Trigonal NaGeSb from first principles

This crystal was built from KGeSb (P3m1) by replacing K by Na.

The geometry is from r2SCAN (VASP, 500 eV cutoff) under symmetry constraints. Single-point runs followed with the hybrid HSE06 (VASP) and RPA@r2SCAN (VASP). Values from PBEsol (Quantum ESPRESSO) follow a separate relaxation.

Computing times, on virtual CPUs of a shared Intel Xeon server
Method | k-points | One run
r2SCAN (VASP) | 8×8×5 | not given
r2SCAN (GPAW) | 8×8×5 | 90 s on 2 CPUs
PBEsol (Quantum ESPRESSO) | 8×8×5 | not given
MS2 (GPAW) | 8×8×5 | 1.9 min on 2 CPUs
HSE06 (VASP) | 5×5×3 | not given
HSE12 (VASP) | 5×5×3 | not given
RPA@r2SCAN (VASP) | n/a | not given
One run is the wall time to compute the 3-atom cell from scratch, at fixed geometry with those k-points, plus any analysis of its bands, orbitals and charges, which differs between methods. The RPA's time for a cell covers about twenty starts of its program, on the primitive cell and several k-meshes, which count as one run.

Spin-orbit coupling is left out of the properties listed below, though the crystal holds Sb. The RPA's numerical error is about 5 meV per atom in a crystal with a clear gap and 15 in one without, or at times three times that, so it doesn't resolve smaller differences.

The crystal is trigonal (P3m1). Its primitive cell in extended XYZ format, in Å:
3
Lattice="4.0397 0 0 -2.0198 3.4985 0 0 0 5.8887" pbc="T T T"
Na 0 0 0.01
Ge 0 2.332 2.135
Sb 2.02 1.166 3.49

Na has 3 Ge at 3.15 and 3 Sb at 3.35 Å.

Property | Method and value
Band gap (eV) | r2SCAN gives 0.22, HSE06 gives 0.33, PBEsol gives 0.00
Formation energy (eV/atom) | r2SCAN gives −0.243, PBEsol gives −0.163, RPA@r2SCAN gives −0.230
Volume per atom (Å³) | r2SCAN gives 27.74, PBEsol gives 27.30
Bulk modulus (GPa) | PBEsol gives 30
Shear modulus (GPa) | PBEsol gives 18
Debye temperature from elasticity (K) | PBEsol gives 222
Highest TO phonon at Γ (cm⁻¹) | PBEsol gives 222

At 0 K, PBEsol finds no imaginary vibration at the zone centre.